Relaxed structures: Ti4CoNi3Si4

In Ti4CoNi3Si4, every Ti atom was replaced by Nb, Mo or Hf. Each began in the structure of Ti4CoNi3Si4, and the atoms and the lattice relaxed within its symmetry.

Nb4CoNi3Si4 (Pm), relaxed in PBEsol (VASP):
{"group": "Pm", "cell": {"a": 6.178, "b": 3.646, "c": 7.018, "beta": 90.21}, "sites": [["Co", "1b", 0.1435, 0.5, 0.5609], ["Nb", "1a", 0.4775, 0, 0.6756], ["Nb", "1a", 0.9822, 0, 0.8222], ["Nb", "1b", 0.0211, 0.5, 0.1783], ["Nb", "1b", 0.522, 0.5, 0.3243], ["Ni", "1a", 0.3479, 0, 0.0665], ["Ni", "1a", 0.8543, 0, 0.4375], ["Ni", "1b", 0.6508, 0.5, 0.9342], ["Si", "1a", 0.2238, 0, 0.3833], ["Si", "1a", 0.7215, 0, 0.1185], ["Si", "1b", 0.2779, 0.5, 0.879], ["Si", "1b", 0.7775, 0.5, 0.6197]]}

Mo4CoNi3Si4 (Pm), relaxed in PBEsol (VASP):
{"group": "Pm", "cell": {"a": 5.965, "b": 3.599, "c": 6.941, "beta": 90.2}, "sites": [["Co", "1a", 0.1518, 0, 0.4358], ["Mo", "1a", 0.0211, 0, 0.8244], ["Mo", "1a", 0.5241, 0, 0.6681], ["Mo", "1b", 0.4726, 0.5, 0.3321], ["Mo", "1b", 0.9809, 0.5, 0.1758], ["Ni", "1a", 0.6504, 0, 0.0654], ["Ni", "1b", 0.3502, 0.5, 0.9344], ["Ni", "1b", 0.8481, 0.5, 0.5645], ["Si", "1a", 0.2744, 0, 0.1202], ["Si", "1a", 0.7782, 0, 0.3763], ["Si", "1b", 0.2221, 0.5, 0.6229], ["Si", "1b", 0.7261, 0.5, 0.88]]}

Hf4CoNi3Si4 (Pm), relaxed in PBEsol (VASP):
{"group": "Pm", "cell": {"a": 6.357, "b": 3.753, "c": 7.129, "beta": 90.16}, "sites": [["Co", "1a", 0.1394, 0, 0.4368], ["Hf", "1a", 0.0174, 0, 0.8128], ["Hf", "1a", 0.5148, 0, 0.6849], ["Hf", "1b", 0.4836, 0.5, 0.315], ["Hf", "1b", 0.988, 0.5, 0.1894], ["Ni", "1a", 0.6434, 0, 0.0625], ["Ni", "1b", 0.356, 0.5, 0.9363], ["Ni", "1b", 0.8557, 0.5, 0.5641], ["Si", "1a", 0.2753, 0, 0.1159], ["Si", "1a", 0.7757, 0, 0.3868], ["Si", "1b", 0.2241, 0.5, 0.6083], ["Si", "1b", 0.7266, 0.5, 0.8872]]}

Mo4CoNi3Si4 (Pm), held on the lattice of Ti4CoNi3Si4, relaxed in r2SCAN (VASP):
{"group": "Pm", "cell": {"a": 6.128, "b": 3.642, "c": 6.951, "beta": 90.29}, "sites": [["Co", "1a", 0.1526, 0, 0.4353], ["Mo", "1a", 0.0204, 0, 0.8265], ["Mo", "1a", 0.5233, 0, 0.6646], ["Mo", "1b", 0.4729, 0.5, 0.3353], ["Mo", "1b", 0.9818, 0.5, 0.174], ["Ni", "1a", 0.6494, 0, 0.0655], ["Ni", "1b", 0.3512, 0.5, 0.9343], ["Ni", "1b", 0.8477, 0.5, 0.5647], ["Si", "1a", 0.2767, 0, 0.12], ["Si", "1a", 0.782, 0, 0.3761], ["Si", "1b", 0.2182, 0.5, 0.6234], ["Si", "1b", 0.7236, 0.5, 0.8803]]}

Mo4CoNi3Si4 (Pm), held on the lattice of Ti4CoNi3Si4, relaxed in PBEsol (VASP):
{"group": "Pm", "cell": {"a": 6.089, "b": 3.625, "c": 6.936, "beta": 90.28}, "sites": [["Co", "1a", 0.1528, 0, 0.4354], ["Mo", "1a", 0.0202, 0, 0.8258], ["Mo", "1a", 0.523, 0, 0.6659], ["Mo", "1b", 0.4729, 0.5, 0.3341], ["Mo", "1b", 0.9823, 0.5, 0.1746], ["Ni", "1a", 0.6503, 0, 0.0656], ["Ni", "1b", 0.3504, 0.5, 0.9342], ["Ni", "1b", 0.8472, 0.5, 0.5648], ["Si", "1a", 0.276, 0, 0.1202], ["Si", "1a", 0.7806, 0, 0.3763], ["Si", "1b", 0.2196, 0.5, 0.623], ["Si", "1b", 0.7245, 0.5, 0.8801]]}
